Relaxed structures: Y2Ni3ZnGe4

Hydrostatic pressure was applied to Y2Ni3ZnGe4. The atoms and the lattice relaxed at each pressure.

Y2Ni3ZnGe4 (P-4m2), relaxed in r2SCAN:
{"group": "P-4m2", "cell": {"a": 4.059, "c": 9.85}, "sites": [["Ge", "1c", 0.5, 0.5, 0.5], ["Ge", "1d", 0, 0, 0.5], ["Ge", "2g", 0, 0.5, 0.8562], ["Ni", "1a", 0, 0, 0], ["Ni", "2g", 0, 0.5, 0.6207], ["Y", "2g", 0, 0.5, 0.256], ["Zn", "1b", 0.5, 0.5, 0]]}

Y2Ni3ZnGe4 (P-4m2), relaxed in PBEsol:
{"group": "P-4m2", "cell": {"a": 4.032, "c": 9.791}, "sites": [["Ge", "1c", 0.5, 0.5, 0.5], ["Ge", "1d", 0, 0, 0.5], ["Ge", "2g", 0, 0.5, 0.8563], ["Ni", "1a", 0, 0, 0], ["Ni", "2g", 0, 0.5, 0.6215], ["Y", "2g", 0, 0.5, 0.2556], ["Zn", "1b", 0.5, 0.5, 0]]}

Y2Ni3ZnGe4 (P-4m2), relaxed in r2SCAN+rVV10:
{"group": "P-4m2", "cell": {"a": 4.044, "c": 9.818}, "sites": [["Ge", "1c", 0.5, 0.5, 0.5], ["Ge", "1d", 0, 0, 0.5], ["Ge", "2g", 0, 0.5, 0.8563], ["Ni", "1a", 0, 0, 0], ["Ni", "2g", 0, 0.5, 0.6209], ["Y", "2g", 0, 0.5, 0.2559], ["Zn", "1b", 0.5, 0.5, 0]]}

Y2Ni3ZnGe4 (P-4m2), relaxed in HSE06:
{"group": "P-4m2", "cell": {"a": 4.065, "c": 9.819}, "sites": [["Ge", "1c", 0.5, 0.5, 0.5], ["Ge", "1d", 0, 0, 0.5], ["Ge", "2g", 0, 0.5, 0.8549], ["Ni", "1a", 0, 0, 0], ["Ni", "2g", 0, 0.5, 0.6184], ["Y", "2g", 0, 0.5, 0.2561], ["Zn", "1b", 0.5, 0.5, 0]]}

Y2Ni3ZnGe4 (P-4m2), at 4 GPa, relaxed in r2SCAN:
{"group": "P-4m2", "cell": {"a": 4.015, "c": 9.764}, "sites": [["Ge", "1c", 0.5, 0.5, 0.5], ["Ge", "1d", 0, 0, 0.5], ["Ge", "2g", 0, 0.5, 0.8565], ["Ni", "1a", 0, 0, 0], ["Ni", "2g", 0, 0.5, 0.6216], ["Y", "2g", 0, 0.5, 0.2555], ["Zn", "1b", 0.5, 0.5, 0]]}

Y2Ni3ZnGe4 (P-4m2), at 4 GPa, relaxed in PBEsol:
{"group": "P-4m2", "cell": {"a": 3.989, "c": 9.711}, "sites": [["Ge", "1c", 0.5, 0.5, 0.5], ["Ge", "1d", 0, 0, 0.5], ["Ge", "2g", 0, 0.5, 0.8565], ["Ni", "1a", 0, 0, 0], ["Ni", "2g", 0, 0.5, 0.6223], ["Y", "2g", 0, 0.5, 0.2552], ["Zn", "1b", 0.5, 0.5, 0]]}

Y2Ni3ZnGe4 (P-4m2), at 4 GPa, relaxed in HSE06:
{"group": "P-4m2", "cell": {"a": 4.021, "c": 9.734}, "sites": [["Ge", "1c", 0.5, 0.5, 0.5], ["Ge", "1d", 0, 0, 0.5], ["Ge", "2g", 0, 0.5, 0.8553], ["Ni", "1a", 0, 0, 0], ["Ni", "2g", 0, 0.5, 0.6194], ["Y", "2g", 0, 0.5, 0.2556], ["Zn", "1b", 0.5, 0.5, 0]]}

Y2Ni3ZnGe4 (P-4m2), at 8 GPa, relaxed in r2SCAN:
{"group": "P-4m2", "cell": {"a": 3.976, "c": 9.692}, "sites": [["Ge", "1c", 0.5, 0.5, 0.5], ["Ge", "1d", 0, 0, 0.5], ["Ge", "2g", 0, 0.5, 0.8567], ["Ni", "1a", 0, 0, 0], ["Ni", "2g", 0, 0.5, 0.6223], ["Y", "2g", 0, 0.5, 0.2551], ["Zn", "1b", 0.5, 0.5, 0]]}

Y2Ni3ZnGe4 (P-4m2), at 8 GPa, relaxed in PBEsol:
{"group": "P-4m2", "cell": {"a": 3.951, "c": 9.642}, "sites": [["Ge", "1c", 0.5, 0.5, 0.5], ["Ge", "1d", 0, 0, 0.5], ["Ge", "2g", 0, 0.5, 0.8568], ["Ni", "1a", 0, 0, 0], ["Ni", "2g", 0, 0.5, 0.6229], ["Y", "2g", 0, 0.5, 0.2549], ["Zn", "1b", 0.5, 0.5, 0]]}

Y2Ni3ZnGe4 (P-4m2), at 8 GPa, relaxed in HSE06:
{"group": "P-4m2", "cell": {"a": 3.982, "c": 9.659}, "sites": [["Ge", "1c", 0.5, 0.5, 0.5], ["Ge", "1d", 0, 0, 0.5], ["Ge", "2g", 0, 0.5, 0.8556], ["Ni", "1a", 0, 0, 0], ["Ni", "2g", 0, 0.5, 0.6203], ["Y", "2g", 0, 0.5, 0.2553], ["Zn", "1b", 0.5, 0.5, 0]]}

Y2Ni3ZnGe4 (P-4m2), at 12 GPa, relaxed in r2SCAN:
{"group": "P-4m2", "cell": {"a": 3.941, "c": 9.629}, "sites": [["Ge", "1c", 0.5, 0.5, 0.5], ["Ge", "1d", 0, 0, 0.5], ["Ge", "2g", 0, 0.5, 0.8569], ["Ni", "1a", 0, 0, 0], ["Ni", "2g", 0, 0.5, 0.6229], ["Y", "2g", 0, 0.5, 0.2549], ["Zn", "1b", 0.5, 0.5, 0]]}

Y2Ni3ZnGe4 (P-4m2), at 12 GPa, relaxed in PBEsol:
{"group": "P-4m2", "cell": {"a": 3.917, "c": 9.579}, "sites": [["Ge", "1c", 0.5, 0.5, 0.5], ["Ge", "1d", 0, 0, 0.5], ["Ge", "2g", 0, 0.5, 0.8569], ["Ni", "1a", 0, 0, 0], ["Ni", "2g", 0, 0.5, 0.6235], ["Y", "2g", 0, 0.5, 0.2547], ["Zn", "1b", 0.5, 0.5, 0]]}

Y2Ni3ZnGe4 (P-4m2), at 12 GPa, relaxed in HSE06:
{"group": "P-4m2", "cell": {"a": 3.947, "c": 9.594}, "sites": [["Ge", "1c", 0.5, 0.5, 0.5], ["Ge", "1d", 0, 0, 0.5], ["Ge", "2g", 0, 0.5, 0.8559], ["Ni", "1a", 0, 0, 0], ["Ni", "2g", 0, 0.5, 0.6211], ["Y", "2g", 0, 0.5, 0.2551], ["Zn", "1b", 0.5, 0.5, 0]]}

Y2Ni3ZnGe4 (P-4m2), at 16 GPa, relaxed in r2SCAN:
{"group": "P-4m2", "cell": {"a": 3.909, "c": 9.572}, "sites": [["Ge", "1c", 0.5, 0.5, 0.5], ["Ge", "1d", 0, 0, 0.5], ["Ge", "2g", 0, 0.5, 0.8571], ["Ni", "1a", 0, 0, 0], ["Ni", "2g", 0, 0.5, 0.6235], ["Y", "2g", 0, 0.5, 0.2546], ["Zn", "1b", 0.5, 0.5, 0]]}

Y2Ni3ZnGe4 (P-4m2), at 16 GPa, relaxed in PBEsol:
{"group": "P-4m2", "cell": {"a": 3.886, "c": 9.529}, "sites": [["Ge", "1c", 0.5, 0.5, 0.5], ["Ge", "1d", 0, 0, 0.5], ["Ge", "2g", 0, 0.5, 0.8571], ["Ni", "1a", 0, 0, 0], ["Ni", "2g", 0, 0.5, 0.6242], ["Y", "2g", 0, 0.5, 0.2545], ["Zn", "1b", 0.5, 0.5, 0]]}

Y2Ni3ZnGe4 (P-4m2), at 16 GPa, relaxed in r2SCAN+rVV10:
{"group": "P-4m2", "cell": {"a": 3.9, "c": 9.547}, "sites": [["Ge", "1c", 0.5, 0.5, 0.5], ["Ge", "1d", 0, 0, 0.5], ["Ge", "2g", 0, 0.5, 0.8572], ["Ni", "1a", 0, 0, 0], ["Ni", "2g", 0, 0.5, 0.6237], ["Y", "2g", 0, 0.5, 0.2546], ["Zn", "1b", 0.5, 0.5, 0]]}

Y2Ni3ZnGe4 (P-4m2), at 16 GPa, relaxed in HSE06:
{"group": "P-4m2", "cell": {"a": 3.916, "c": 9.536}, "sites": [["Ge", "1c", 0.5, 0.5, 0.5], ["Ge", "1d", 0, 0, 0.5], ["Ge", "2g", 0, 0.5, 0.8561], ["Ni", "1a", 0, 0, 0], ["Ni", "2g", 0, 0.5, 0.6217], ["Y", "2g", 0, 0.5, 0.2549], ["Zn", "1b", 0.5, 0.5, 0]]}
